Relaxed structures: MgHgZn2S4

Films of MgHgZn2S4 with (11-20) faces were cut to different thicknesses. Each has the bulk's composition, and bare surfaces. Indices refer to the conventional cell of the ordered crystal (P3m1). The in-plane lattice was held at the bulk's, and all atoms relaxed.

MgHgZn2S4 (P3m1), relaxed in PBEsol (VASP):
{"group": "P3m1", "cell": {"a": 3.914, "c": 12.979}, "sites": [["Hg", "1b", "1/3", "2/3", 0.012], ["Mg", "1a", 0, 0, 0.7392], ["S", "1a", 0, 0, 0.927], ["S", "1b", "1/3", "2/3", 0.205], ["S", "1b", "1/3", "2/3", 0.673], ["S", "1c", "2/3", "1/3", 0.4391], ["Zn", "1b", "1/3", "2/3", 0.4946], ["Zn", "1c", "2/3", "1/3", 0.2599]]}

The (11-20) surface of MgHgZn2S4 (P3m1), 3.9 Å film, relaxed in PBEsol (VASP):
16
Lattice="12.9793 0 0 0 6.7784 0 0 0 14.9564" pbc="T T F"
S 1.068 3.438 6.207
S 4.274 0.97 6.306
S 10.505 1.152 6.396
S 7.418 5.775 6.529
Zn 6.363 0.902 7.118
Hg 12.843 1.429 7.103
Mg 3.166 2.849 7.202
Zn 9.525 6.08 7.257
Zn 9.525 2.691 7.699
Zn 6.363 4.291 7.838
Mg 3.166 6.238 7.755
Hg 12.843 4.818 7.854
S 7.418 2.386 8.427
S 10.505 4.541 8.56
S 1.068 0.049 8.749
S 4.274 4.359 8.651

The (11-20) surface of MgHgZn2S4 (P3m1), 5.9 Å film, relaxed in PBEsol (VASP):
24
Lattice="12.9793 0 0 0 6.7784 0 0 0 16.9129" pbc="T T F"
S 0.991 3.623 6.181
S 4.231 0.899 6.346
S 10.275 1.183 6.447
S 7.369 5.551 6.513
Hg 12.635 1.642 6.689
Mg 3.247 3.014 6.732
Zn 6.379 0.759 6.938
Zn 9.532 5.913 7.03
S 0.972 0.256 8.456
S 7.312 2.241 8.456
Zn 9.665 2.234 8.456
S 4.235 4.404 8.456
Zn 6.609 4.505 8.456
S 10.585 4.452 8.456
Hg 0.394 4.571 8.456
Mg 3.417 6.731 8.456
Zn 9.532 5.913 9.883
Zn 6.379 0.759 9.974
Hg 12.635 1.642 10.224
Mg 3.247 3.014 10.181
S 7.369 5.551 10.4
S 10.275 1.183 10.466
S 4.231 0.899 10.567
S 0.991 3.623 10.732

The (11-20) surface of MgHgZn2S4 (P3m1), 7.8 Å film, relaxed in PBEsol (VASP):
32
Lattice="12.9793 0 0 0 6.7784 0 0 0 18.8693" pbc="T T F"
S 0.972 3.524 6.064
S 4.256 0.969 6.293
S 10.284 1.168 6.453
S 7.347 5.621 6.559
Hg 12.653 1.565 6.763
Mg 3.183 3.003 6.847
Zn 6.359 0.821 7.035
Zn 9.479 5.965 7.17
Hg 0.121 4.568 8.175
Mg 3.409 6.7 8.293
Zn 9.684 2.25 8.402
Zn 6.569 4.503 8.406
S 0.97 0.152 8.452
S 7.331 2.27 8.516
S 4.221 4.41 8.506
S 10.507 4.478 8.543
S 10.507 1.089 10.326
S 4.221 1.021 10.363
S 0.97 3.542 10.417
S 7.331 5.659 10.353
Zn 6.569 1.113 10.463
Zn 9.684 5.639 10.467
Mg 3.409 3.311 10.576
Hg 0.121 1.179 10.695
Zn 9.479 2.576 11.699
Zn 6.359 4.21 11.834
Mg 3.183 6.392 12.022
Hg 12.653 4.954 12.106
S 7.347 2.232 12.31
S 10.284 4.557 12.416
S 4.256 4.359 12.576
S 0.972 0.134 12.805

The (11-20) surface of MgHgZn2S4 (P3m1), 9.8 Å film, relaxed in PBEsol (VASP):
40
Lattice="12.9793 0 0 0 6.7784 0 0 0 20.8258" pbc="T T F"
S 0.973 3.593 6.042
S 4.252 0.946 6.313
S 10.215 1.175 6.5
Hg 12.554 1.702 6.609
S 7.345 5.605 6.597
Mg 3.185 2.998 6.772
Zn 6.352 0.806 7.053
Zn 9.479 5.938 7.189
Hg 0.182 4.574 8.243
S 0.946 0.197 8.263
Mg 3.388 6.721 8.344
S 4.221 4.43 8.411
Zn 9.652 2.24 8.486
S 7.308 2.266 8.539
S 10.528 4.449 8.533
Zn 6.568 4.504 8.463
S 4.218 1.006 10.413
Zn 6.558 1.067 10.413
S 10.401 1.09 10.413
Hg 12.953 1.085 10.413
Mg 3.412 3.316 10.413
S 0.961 3.475 10.413
S 7.337 5.608 10.413
Zn 9.712 5.595 10.413
Zn 9.652 2.24 12.339
S 7.308 2.266 12.287
S 10.528 4.449 12.293
S 4.221 4.43 12.415
Zn 6.568 4.504 12.363
Mg 3.388 6.721 12.482
S 0.946 0.197 12.563
Hg 0.182 4.574 12.583
Zn 9.479 5.938 13.637
Zn 6.352 0.806 13.773
Mg 3.185 2.998 14.053
Hg 12.554 1.702 14.217
S 7.345 5.605 14.229
S 10.215 1.175 14.326
S 4.252 0.946 14.513
S 0.973 3.593 14.784
